Relaxed structures: Pb2ZrTiO6

Hydrostatic pressure was applied to Pb2ZrTiO6. The atoms and the lattice relaxed at each pressure.

Pb2ZrTiO6 (Pmm2), at 5 GPa, relaxed in r2SCAN (VASP):
{"group": "Pmm2", "cell": {"a": 4.002, "b": 7.924, "c": 4.185}, "sites": [["O", "1a", 0, 0, 0.5171], ["O", "1b", 0, 0.5, 0.5006], ["O", "1c", 0.5, 0, 0.9659], ["O", "1d", 0.5, 0.5, 0.997], ["O", "2h", 0.5, 0.262, 0.5093], ["Pb", "2g", 0, 0.2597, 0.8814], ["Ti", "1d", 0.5, 0.5, 0.4222], ["Zr", "1c", 0.5, 0, 0.4355]]}

Pb2ZrTiO6 (Pmm2), at 5 GPa, relaxed in PBEsol (Quantum ESPRESSO):
{"group": "Pmm2", "cell": {"a": 3.977, "b": 7.878, "c": 4.166}, "sites": [["O", "1a", 0, 0, 0.5204], ["O", "1b", 0, 0.5, 0.499], ["O", "1c", 0.5, 0, 0.9649], ["O", "1d", 0.5, 0.5, 0.9949], ["O", "2h", 0.5, 0.2618, 0.5097], ["Pb", "2g", 0, 0.2596, 0.8827], ["Ti", "1d", 0.5, 0.5, 0.4209], ["Zr", "1c", 0.5, 0, 0.4348]]}

Pb2ZrTiO6 (Pmm2), at 10 GPa, relaxed in r2SCAN (VASP):
{"group": "Pmm2", "cell": {"a": 3.969, "b": 7.868, "c": 4.12}, "sites": [["O", "1a", 0, 0, 0.518], ["O", "1b", 0, 0.5, 0.4967], ["O", "1c", 0.5, 0, 0.9621], ["O", "1d", 0.5, 0.5, 0.9892], ["O", "2h", 0.5, 0.2619, 0.5069], ["Pb", "2g", 0, 0.2598, 0.8899], ["Ti", "1d", 0.5, 0.5, 0.4237], ["Zr", "1c", 0.5, 0, 0.4364]]}

Pb2ZrTiO6 (Pmm2), at 10 GPa, relaxed in PBEsol (Quantum ESPRESSO):
{"group": "Pmm2", "cell": {"a": 3.942, "b": 7.82, "c": 4.103}, "sites": [["O", "1a", 0, 0, 0.5219], ["O", "1b", 0, 0.5, 0.4952], ["O", "1c", 0.5, 0, 0.9608], ["O", "1d", 0.5, 0.5, 0.987], ["O", "2h", 0.5, 0.2617, 0.5076], ["Pb", "2g", 0, 0.2597, 0.8912], ["Ti", "1d", 0.5, 0.5, 0.4222], ["Zr", "1c", 0.5, 0, 0.4348]]}

Pb2ZrTiO6 (Pmm2), at 15 GPa, relaxed in r2SCAN (VASP):
{"group": "Pmm2", "cell": {"a": 3.937, "b": 7.813, "c": 4.073}, "sites": [["O", "1a", 0, 0, 0.5197], ["O", "1b", 0, 0.5, 0.4936], ["O", "1c", 0.5, 0, 0.9591], ["O", "1d", 0.5, 0.5, 0.9834], ["O", "2h", 0.5, 0.2618, 0.5052], ["Pb", "2g", 0, 0.2597, 0.8965], ["Ti", "1d", 0.5, 0.5, 0.4248], ["Zr", "1c", 0.5, 0, 0.4356]]}

Pb2ZrTiO6 (Pmm2), at 15 GPa, relaxed in PBEsol (Quantum ESPRESSO):
{"group": "Pmm2", "cell": {"a": 3.908, "b": 7.764, "c": 4.058}, "sites": [["O", "1a", 0, 0, 0.5243], ["O", "1b", 0, 0.5, 0.4921], ["O", "1c", 0.5, 0, 0.9575], ["O", "1d", 0.5, 0.5, 0.9812], ["O", "2h", 0.5, 0.2616, 0.5062], ["Pb", "2g", 0, 0.2596, 0.8979], ["Ti", "1d", 0.5, 0.5, 0.4229], ["Zr", "1c", 0.5, 0, 0.4334]]}
